Relaxed structures: Ge5S2Se2Te

In Ge5S2Se2Te, every Ge atom was replaced by Cd or Sn. Each began in the structure of Ge5S2Se2Te, and the atoms and the lattice relaxed within its symmetry.

Ge5S2Se2Te (R3m), relaxed in r2SCAN (our DFT code):
{"group": "R3m", "cell": {"a": 3.91, "c": 53.411}, "sites": [["Ge", "3a", 0, 0, 0.191], ["Ge", "3a", 0, 0, 0.3951], ["Ge", "3a", 0, 0, 0.5976], ["Ge", "3a", 0, 0, 0.7954], ["Ge", "3a", 0, 0, 0.9992], ["S", "3a", 0, 0, 0.5026], ["S", "3a", 0, 0, 0.7063], ["Se", "3a", 0, 0, 0.1036], ["Se", "3a", 0, 0, 0.3075], ["Te", "3a", 0, 0, 0.9016]]}

Ge5S2Se2Te (R3m), relaxed in LDA (CP2K) (doubtful: it relaxed to a cell whose proportions differ from the given one's by over 8%):
{"group": "R3m", "cell": {"a": 3.879, "c": 48.94}, "sites": [["Ge", "3a", 0, 0, 0.2032], ["Ge", "3a", 0, 0, 0.3994], ["Ge", "3a", 0, 0, 0.6037], ["Ge", "3a", 0, 0, 0.8083], ["Ge", "3a", 0, 0, 0.9988], ["S", "3a", 0, 0, 0.2956], ["S", "3a", 0, 0, 0.4999], ["Se", "3a", 0, 0, 0.6938], ["Se", "3a", 0, 0, 0.8982], ["Te", "3a", 0, 0, 0.0991]]}

Cd5S2Se2Te (R3m), unstable to distortion according to a learned potential, relaxed in r2SCAN (our DFT code) (doubtful: two programs disagree under PBEsol):
{"group": "R3m", "cell": {"a": 3.999, "c": 49.474}, "sites": [["Cd", "3a", 0, 0, 0.2014], ["Cd", "3a", 0, 0, 0.3957], ["Cd", "3a", 0, 0, 0.6009], ["Cd", "3a", 0, 0, 0.8063], ["Cd", "3a", 0, 0, 0.9959], ["S", "3a", 0, 0, 0.2986], ["S", "3a", 0, 0, 0.5032], ["Se", "3a", 0, 0, 0.6962], ["Se", "3a", 0, 0, 0.9009], ["Te", "3a", 0, 0, 0.1009]]}

Cd5S2Se2Te (R3m), unstable to distortion according to a learned potential, relaxed in PBEsol (our DFT code) (doubtful: two programs disagree under PBEsol):
{"group": "R3m", "cell": {"a": 3.947, "c": 49.159}, "sites": [["Cd", "3a", 0, 0, 0.0045], ["Cd", "3a", 0, 0, 0.1932], ["Cd", "3a", 0, 0, 0.399], ["Cd", "3a", 0, 0, 0.6047], ["Cd", "3a", 0, 0, 0.7985], ["S", "3a", 0, 0, 0.4968], ["S", "3a", 0, 0, 0.7014], ["Se", "3a", 0, 0, 0.0991], ["Se", "3a", 0, 0, 0.3038], ["Te", "3a", 0, 0, 0.899]]}

Cd5S2Se2Te (R3m), unstable to distortion according to a learned potential, relaxed in HSE06 (our DFT code):
{"group": "R3m", "cell": {"a": 4.001, "c": 49.405}, "sites": [["Cd", "3a", 0, 0, 0.004], ["Cd", "3a", 0, 0, 0.194], ["Cd", "3a", 0, 0, 0.3991], ["Cd", "3a", 0, 0, 0.6041], ["Cd", "3a", 0, 0, 0.7988], ["S", "3a", 0, 0, 0.4968], ["S", "3a", 0, 0, 0.7014], ["Se", "3a", 0, 0, 0.0991], ["Se", "3a", 0, 0, 0.3037], ["Te", "3a", 0, 0, 0.8991]]}

Cd5S2Se2Te (R3m), unstable to distortion according to a learned potential, relaxed in LDA (CP2K):
{"group": "R3m", "cell": {"a": 3.932, "c": 48.913}, "sites": [["Cd", "3a", 0, 0, 0.0044], ["Cd", "3a", 0, 0, 0.1933], ["Cd", "3a", 0, 0, 0.3991], ["Cd", "3a", 0, 0, 0.6047], ["Cd", "3a", 0, 0, 0.7983], ["S", "3a", 0, 0, 0.4969], ["S", "3a", 0, 0, 0.7014], ["Se", "3a", 0, 0, 0.0991], ["Se", "3a", 0, 0, 0.3037], ["Te", "3a", 0, 0, 0.8991]]}

Sn5S2Se2Te (R3m), relaxed in r2SCAN (our DFT code):
{"group": "R3m", "cell": {"a": 4.231, "c": 53.601}, "sites": [["S", "3a", 0, 0, 0.3021], ["S", "3a", 0, 0, 0.5058], ["Se", "3a", 0, 0, 0.6993], ["Se", "3a", 0, 0, 0.9034], ["Sn", "3a", 0, 0, 0.1979], ["Sn", "3a", 0, 0, 0.3941], ["Sn", "3a", 0, 0, 0.5984], ["Sn", "3a", 0, 0, 0.8024], ["Sn", "3a", 0, 0, 0.994], ["Te", "3a", 0, 0, 0.1027]]}

Sn5S2Se2Te (R3m), relaxed in PBEsol (our DFT code):
{"group": "R3m", "cell": {"a": 4.202, "c": 51.179}, "sites": [["S", "3a", 0, 0, 0.4971], ["S", "3a", 0, 0, 0.7014], ["Se", "3a", 0, 0, 0.0993], ["Se", "3a", 0, 0, 0.3037], ["Sn", "3a", 0, 0, 0.0039], ["Sn", "3a", 0, 0, 0.1941], ["Sn", "3a", 0, 0, 0.3988], ["Sn", "3a", 0, 0, 0.6035], ["Sn", "3a", 0, 0, 0.7994], ["Te", "3a", 0, 0, 0.8988]]}

Sn5S2Se2Te (R3m), relaxed in HSE06 (our DFT code):
{"group": "R3m", "cell": {"a": 4.227, "c": 53.445}, "sites": [["S", "3a", 0, 0, 0.302], ["S", "3a", 0, 0, 0.5056], ["Se", "3a", 0, 0, 0.6993], ["Se", "3a", 0, 0, 0.9032], ["Sn", "3a", 0, 0, 0.1979], ["Sn", "3a", 0, 0, 0.3943], ["Sn", "3a", 0, 0, 0.5985], ["Sn", "3a", 0, 0, 0.8025], ["Sn", "3a", 0, 0, 0.9941], ["Te", "3a", 0, 0, 0.1026]]}

Sn5S2Se2Te (R3m), relaxed in LDA (CP2K):
{"group": "R3m", "cell": {"a": 4.17, "c": 50.82}, "sites": [["S", "3a", 0, 0, 0.4965], ["S", "3a", 0, 0, 0.7008], ["Se", "3a", 0, 0, 0.0987], ["Se", "3a", 0, 0, 0.3032], ["Sn", "3a", 0, 0, 0.0044], ["Sn", "3a", 0, 0, 0.1947], ["Sn", "3a", 0, 0, 0.3994], ["Sn", "3a", 0, 0, 0.604], ["Sn", "3a", 0, 0, 0.7998], ["Te", "3a", 0, 0, 0.8985]]}

Sn5S2Se2Te (R3m), held on the lattice of Ge5S2Se2Te, relaxed in r2SCAN (our DFT code):
{"group": "R3m", "cell": {"a": 3.912, "c": 53.241}, "sites": [["S", "3a", 0, 0, 0.497], ["S", "3a", 0, 0, 0.7014], ["Se", "3a", 0, 0, 0.0992], ["Se", "3a", 0, 0, 0.3037], ["Sn", "3a", 0, 0, 0.0036], ["Sn", "3a", 0, 0, 0.1948], ["Sn", "3a", 0, 0, 0.399], ["Sn", "3a", 0, 0, 0.6031], ["Sn", "3a", 0, 0, 0.7994], ["Te", "3a", 0, 0, 0.8989]]}

Sn5S2Se2Te (R3m), held on the lattice of Ge5S2Se2Te, relaxed in PBEsol (our DFT code) (doubtful: it relaxed to a cell whose proportions differ from the given one's by over 8%):
{"group": "R3m", "cell": {"a": 3.91, "c": 49.112}, "sites": [["S", "3a", 0, 0, 0.4966], ["S", "3a", 0, 0, 0.7015], ["Se", "3a", 0, 0, 0.0991], ["Se", "3a", 0, 0, 0.3042], ["Sn", "3a", 0, 0, 0.0044], ["Sn", "3a", 0, 0, 0.1938], ["Sn", "3a", 0, 0, 0.3987], ["Sn", "3a", 0, 0, 0.6036], ["Sn", "3a", 0, 0, 0.7995], ["Te", "3a", 0, 0, 0.8986]]}

Sn5S2Se2Te (R3m), held on the lattice of Ge5S2Se2Te, relaxed in HSE06 (our DFT code):
{"group": "R3m", "cell": {"a": 3.916, "c": 52.279}, "sites": [["S", "3a", 0, 0, 0.497], ["S", "3a", 0, 0, 0.7014], ["Se", "3a", 0, 0, 0.0992], ["Se", "3a", 0, 0, 0.3037], ["Sn", "3a", 0, 0, 0.0037], ["Sn", "3a", 0, 0, 0.1946], ["Sn", "3a", 0, 0, 0.3989], ["Sn", "3a", 0, 0, 0.6032], ["Sn", "3a", 0, 0, 0.7994], ["Te", "3a", 0, 0, 0.8988]]}

Sn5S2Se2Te (R3m), held on the lattice of Ge5S2Se2Te, relaxed in LDA (CP2K):
{"group": "R3m", "cell": {"a": 3.879, "c": 49.018}, "sites": [["S", "3a", 0, 0, 0.2985], ["S", "3a", 0, 0, 0.5033], ["Se", "3a", 0, 0, 0.6959], ["Se", "3a", 0, 0, 0.9009], ["Sn", "3a", 0, 0, 0.2006], ["Sn", "3a", 0, 0, 0.3965], ["Sn", "3a", 0, 0, 0.6012], ["Sn", "3a", 0, 0, 0.806], ["Sn", "3a", 0, 0, 0.9958], ["Te", "3a", 0, 0, 0.1014]]}
